Crystal record: ZrTaPd10 (C2/m)

This crystal was derived from TaPd5 (Cmmm) by replacing 50% of the Ta by Hf in an ordered pattern, then replacing Hf by Zr.

The DFT code relaxed the cell in r2SCAN, with the DFT code's soft PAW datasets, plane waves to 500 eV, Gaussian smearing of 0.1 eV. A copy was also relaxed with the hybrid HSE06, PBEsol and the machine-learned potential PET-OMat-S.

Computing times, on virtual CPUs of a shared AMD EPYC server
Method | k-points | One run
r2SCAN | 5×5×5 | 1.8 min on 1 CPU
PBEsol | 5×5×5 | 64 s on 1 CPU
r2SCAN (second run) | 5×5×5 | 68 s on 1 CPU
HSE06 | 5×5×5 | 99 s on 6 CPUs
PET-OMat-S | n/a | 1.2 s on 1 CPU
One run is the wall time to compute the 12-atom cell from scratch, at fixed geometry with those k-points, plus any analysis of its bands, orbitals and charges, which differs between methods.

HSE06 tends to make a metal's bands too wide and its moments too large, so a GGA is often nearer to measurement. The density of states is a broadened average over interpolated bands, and can be 20% or more from the value at the Fermi level itself.

The crystal is monoclinic (C2/m). Its primitive cell in POSCAR format:
ZrTaPd10
1.0
3.9841 0 3.9848
-3.9841 0 3.9848
1.9921 -5.8292 0
Pd Zr Ta
10 1 1
Direct
0.5 0 0
0 0.5 0
0.172 0.828 0.326
0.6659 0.3341 0.3205
0.3341 0.6659 0.6795
0.828 0.172 0.674
0.336 0.1704 0.6696
0.8296 0.664 0.6696
0.664 0.8296 0.3304
0.1704 0.336 0.3304
0 0 0
0.5 0.5 0

At 0 K, r2SCAN finds no imaginary vibration at the zone centre.

Formation energy (eV/atom): r2SCAN gives −0.518, HSE06 gives −0.646, PBEsol gives −0.517, PET-OMat-S gives −0.516
Volume per atom (Å³): r2SCAN gives 15.42, HSE06 gives 15.40, PBEsol gives 15.09, PET-OMat-S gives 15.77
Bulk modulus (GPa): PBEsol gives 205, PET-OMat-S gives 172
Density of states within 0.4 eV of E_F (states/eV per atom): r2SCAN gives 0.46, HSE06 gives 0.30, PBEsol gives 0.53
Shear modulus (GPa): PBEsol gives 83, PET-OMat-S gives 68
Debye temperature from elasticity (K): PBEsol gives 351, PET-OMat-S gives 321
Highest phonon at Γ (cm⁻¹): r2SCAN gives 217, PBEsol gives 223, PET-OMat-S gives 209

It has no band gap in r2SCAN. It has none in HSE06 either.